Tetragonal Ba2LaTi3O8 from first principles

Ba2LaTi3O8 was built from Ba2YTi3O8 (P4/mmm) by replacing Y by La.

Method
Structure relaxed by PBE in the program VASP. Relaxed separately: the machine-learned potential MACE-MPA-0.

Computing times, on virtual CPUs of a shared server
Method | k-points | One run
PBE (VASP) | 9×9×3 | 1.8 min on 8 CPUs
rSCAN (VASP) | 9×9×3 | 3.4 min on 6 CPUs
MACE-MPA-0 | n/a | under 1 s on 1 CPU
One run is the wall time to compute the 14-atom cell from scratch, at fixed geometry with those k-points, plus any analysis of its bands, orbitals and charges, which differs between methods.

The density of states is a broadened average over interpolated bands, and can be 20% or more from the value at the Fermi level itself.

Structure
The crystal is tetragonal, P4/mmm (No. 123), with a = 4.019 Å, c = 11.802 Å. Its sites are O 4i (0, 1/2, 0.3600), 2f (0, 1/2, 0), 2g (0, 0, 0.1775); Ti 2g (0, 0, 0.3424), 1a (0, 0, 0); La 1d (1/2, 1/2, 1/2); Ba 2h (1/2, 1/2, 0.1673).

Stability
At 0 K, local-orbital PW91 in the program SIESTA finds no imaginary vibration at the zone centre.

Properties
Property | Method and value
Formation energy (eV/atom) | PBE gives −3.041, MACE-MPA-0 gives −3.162
Volume per atom (Å³) | PBE gives 13.61, MACE-MPA-0 gives 13.67
Bulk modulus (GPa) | MACE-MPA-0 gives 140
Density of states within 0.4 eV of E_F (states/eV per atom) | PBE gives 0.34
Highest phonon at Γ (cm⁻¹) | MACE-MPA-0 gives 480

It has no band gap in PBE, and the states at the Fermi level are mainly Ti d.